Relaxed structures: MoRu3

A uniaxial stress strained MoRu3 along [11-20]. Positive strain is tensile. The atoms and the rest of the lattice relaxed, so that the only stress is the imposed one.

MoRu3 (P-6m2), relaxed in PBE (GPAW):
{"group": "P-6m2", "cell": {"a": 2.743, "c": 8.736}, "sites": [["Mo", "1a", 0, 0, 0], ["Ru", "1b", 0, 0, 0.5], ["Ru", "2h", "1/3", "2/3", 0.2552]]}

MoRu3 (P-6m2), -1.5% uniaxial strain along [11-20], relaxed in PBE (GPAW):
{"group": "Amm2", "cell": {"a": 8.761, "b": 2.702, "c": 4.778}, "sites": [["Mo", "2a", 0, 0, 0.9973], ["Ru", "2b", 0.5, 0, 0.9996], ["Ru", "4c", 0.2554, 0, 0.6682]]}

MoRu3 (P-6m2), +1.5% uniaxial strain along [11-20], relaxed in PBE (GPAW):
{"group": "Amm2", "cell": {"a": 8.71, "b": 2.784, "c": 4.725}, "sites": [["Mo", "2a", 0, 0, 0.9973], ["Ru", "2b", 0.5, 0, 0.9996], ["Ru", "4c", 0.255, 0, 0.3348]]}

MoRu3 (P-6m2), +3% uniaxial strain along [11-20], relaxed in PBE (GPAW):
{"group": "Amm2", "cell": {"a": 8.685, "b": 2.825, "c": 4.7}, "sites": [["Mo", "2a", 0, 0, 0.9947], ["Ru", "2b", 0.5, 0, 0.9994], ["Ru", "4c", 0.2549, 0, 0.3363]]}

MoRu3 (P-6m2), +3% uniaxial strain along [11-20], other dimensions held, relaxed in PBE (GPAW):
{"group": "Amm2", "cell": {"a": 8.736, "b": 2.825, "c": 4.751}, "sites": [["Mo", "2a", 0, 0, 0.9962], ["Ru", "2b", 0.5, 0, 0.9996], ["Ru", "4c", 0.255, 0, 0.3354]]}
